Relaxed structures: Y6RuRh5

Films of Y6RuRh5 with (010) faces were cut to different thicknesses. Each has the bulk's composition, and bare surfaces. Indices refer to the conventional cell of the ordered crystal (Cmmm). On the cubic axes of the simpler crystal in which Ru and Rh aren't told apart, (010) is of the type {110}. The in-plane lattice was held at the bulk's, and all atoms relaxed.

The (010) surface of Y6RuRh5 (Cmmm), 7.2 Å film, relaxed in r2SCAN:
12
Lattice="6.8121 0 0 0 4.8264 0 0 0 17.8015" pbc="T T F"
Y 1.697 0 6.458
Y 5.115 0 6.458
Rh 0 2.413 6.677
Rh 3.406 2.413 6.656
Ru 0 0 8.901
Rh 3.406 0 8.901
Y 1.704 2.413 8.901
Y 5.108 2.413 8.901
Rh 0 2.413 11.125
Rh 3.406 2.413 11.145
Y 1.697 0 11.344
Y 5.115 0 11.344

The (010) surface of Y6RuRh5 (Cmmm), 7.2 Å film, relaxed in PBEsol:
12
Lattice="6.745 0 0 0 4.7786 0 0 0 17.8015" pbc="T T F"
Y 1.68 0 6.479
Y 5.065 0 6.479
Rh 0 2.389 6.702
Rh 3.372 2.389 6.683
Ru 0 0 8.901
Rh 3.372 0 8.901
Y 1.687 2.389 8.901
Y 5.058 2.389 8.901
Rh 0 2.389 11.1
Rh 3.372 2.389 11.119
Y 1.68 0 11.322
Y 5.065 0 11.322

The (010) surface of Y6RuRh5 (Cmmm), 14.3 Å film, relaxed in r2SCAN:
24
Lattice="6.8121 0 0 0 4.8264 0 0 0 24.9737" pbc="T T F"
Y 1.701 0 6.422
Y 5.111 0 6.422
Rh 0 2.413 6.679
Rh 3.406 2.413 6.668
Ru 0 0 8.818
Rh 3.406 0 8.814
Y 1.7 2.413 8.869
Y 5.112 2.413 8.869
Y 1.699 0 11.253
Y 5.113 0 11.253
Rh 0 2.413 11.306
Rh 3.406 2.413 11.326
Rh 3.406 0 13.648
Rh 0 0 13.668
Y 1.699 2.413 13.721
Y 5.113 2.413 13.721
Y 1.7 0 16.105
Y 5.112 0 16.105
Ru 0 2.413 16.156
Rh 3.406 2.413 16.16
Rh 0 0 18.294
Rh 3.406 0 18.306
Y 1.701 2.413 18.552
Y 5.111 2.413 18.552

The (010) surface of Y6RuRh5 (Cmmm), 14.3 Å film, relaxed in PBEsol:
24
Lattice="6.745 0 0 0 4.7786 0 0 0 24.9737" pbc="T T F"
Y 1.682 0 6.476
Y 5.063 0 6.476
Rh 0 2.389 6.741
Rh 3.372 2.389 6.731
Ru 0 0 8.849
Rh 3.372 0 8.843
Y 1.683 2.389 8.908
Y 5.062 2.389 8.908
Y 1.682 0 11.263
Y 5.063 0 11.263
Rh 0 2.389 11.322
Rh 3.372 2.389 11.34
Rh 3.372 0 13.634
Rh 0 0 13.652
Y 1.682 2.389 13.71
Y 5.063 2.389 13.71
Y 1.683 0 16.066
Y 5.062 0 16.066
Ru 0 2.389 16.125
Rh 3.372 2.389 16.13
Rh 0 0 18.233
Rh 3.372 0 18.242
Y 1.682 2.389 18.498
Y 5.063 2.389 18.498

The (010) surface of Y6RuRh5 (Cmmm), 21.5 Å film, relaxed in r2SCAN:
36
Lattice="6.8121 0 0 0 4.8264 0 0 0 32.1459" pbc="T T F"
Y 1.702 0 6.386
Y 5.11 0 6.386
Rh 0 2.413 6.64
Rh 3.406 2.413 6.627
Ru 0 0 8.787
Rh 3.406 0 8.782
Y 1.7 2.413 8.832
Y 5.112 2.413 8.832
Y 1.699 0 11.216
Y 5.113 0 11.216
Rh 0 2.413 11.268
Rh 3.406 2.413 11.287
Rh 3.406 0 13.646
Rh 0 0 13.658
Y 1.699 2.413 13.67
Y 5.113 2.413 13.67
Y 1.696 0 16.073
Y 5.116 0 16.073
Ru 0 2.413 16.073
Rh 3.406 2.413 16.073
Rh 0 0 18.488
Rh 3.406 0 18.5
Y 1.699 2.413 18.476
Y 5.113 2.413 18.476
Y 1.699 0 20.93
Y 5.113 0 20.93
Rh 0 2.413 20.878
Rh 3.406 2.413 20.859
Y 1.7 2.413 23.314
Y 5.112 2.413 23.314
Ru 0 0 23.359
Rh 3.406 0 23.364
Rh 0 2.413 25.506
Rh 3.406 2.413 25.519
Y 1.702 0 25.759
Y 5.11 0 25.759

The (010) surface of Y6RuRh5 (Cmmm), 21.5 Å film, relaxed in PBEsol:
36
Lattice="6.745 0 0 0 4.7786 0 0 0 32.1459" pbc="T T F"
Y 1.683 0 6.477
Y 5.062 0 6.477
Rh 0 2.389 6.736
Rh 3.372 2.389 6.726
Rh 3.372 0 8.848
Ru 0 0 8.855
Y 1.683 2.389 8.906
Y 5.062 2.389 8.906
Y 1.682 0 11.264
Y 5.063 0 11.264
Rh 0 2.389 11.319
Rh 3.372 2.389 11.335
Rh 0 0 13.681
Rh 3.372 0 13.671
Y 1.682 2.389 13.695
Y 5.063 2.389 13.695
Y 1.679 0 16.073
Y 5.066 0 16.073
Ru 0 2.389 16.073
Rh 3.372 2.389 16.073
Rh 0 0 18.465
Rh 3.372 0 18.475
Y 1.682 2.389 18.451
Y 5.063 2.389 18.451
Rh 0 2.389 20.827
Rh 3.372 2.389 20.81
Y 1.682 0 20.882
Y 5.063 0 20.882
Y 1.683 2.389 23.239
Y 5.062 2.389 23.239
Ru 0 0 23.291
Rh 3.372 0 23.298
Rh 0 2.389 25.41
Rh 3.372 2.389 25.419
Y 1.683 0 25.669
Y 5.062 0 25.669
